Hf3Nb3Al2C4 (P-3m1)

This crystal was derived from Ta3Nb3Al2C4 (P-3m1; itself made from Nb3AlC2 by substitution) by replacing Ta by Hf.

PBE: plane-wave DFT (our DFT code), gave the structure
PET-OMat-S: machine-learned potential, relaxed for itself

Computing times, on virtual CPUs of a shared Intel Xeon (Granite Rapids) server
Method | k-points | One run
PBE (our DFT code) | 12×12×2 | 78 s on 1 CPU
r2SCAN (VASP) | 12×12×2 | not given
PET-OMat-S | n/a | under 1 s on 1 CPU
One run is the wall time to compute the 12-atom cell from scratch, at fixed geometry with those k-points, plus any analysis of its bands, orbitals and charges, which differs between methods.

The density of states is a broadened average over interpolated bands, and can be 20% or more from the value at the Fermi level itself. The formation energy's elemental references include diamond-cubic C.

The crystal is trigonal (P-3m1). Its primitive cell in POSCAR format:
Hf3Nb3Al2C4
1.0
1.6058 -2.7813 0
1.6058 2.7813 0
0 0 19.3202
C Al Nb Hf
4 2 3 3
Direct
0.6667 0.3333 0.4319
0.3333 0.6667 0.9275
0.6667 0.3333 0.0725
0.3333 0.6667 0.5681
0 0 0.753
0 0 0.247
0.6667 0.3333 0.8674
0.3333 0.6667 0.1326
0 0 0.5
0.3333 0.6667 0.3689
0.6667 0.3333 0.6311
0 0 0

At 0 K, PBE finds no imaginary vibration at the zone centre.

Formation energy (eV/atom): PBE gives −0.731, PET-OMat-S gives −0.705
Volume per atom (Å³): PBE gives 14.38, PET-OMat-S gives 14.48
Bulk modulus (GPa): PBE gives 175, PET-OMat-S gives 168
Density of states within 0.4 eV of E_F (states/eV per atom): PBE gives 0.31
Shear modulus (GPa): PBE gives 124, PET-OMat-S gives 115
Highest phonon at Γ (cm⁻¹): PBE gives 626, PET-OMat-S gives 614

It has no band gap in PBE, and the states at the Fermi level are mainly Nb d and Hf d.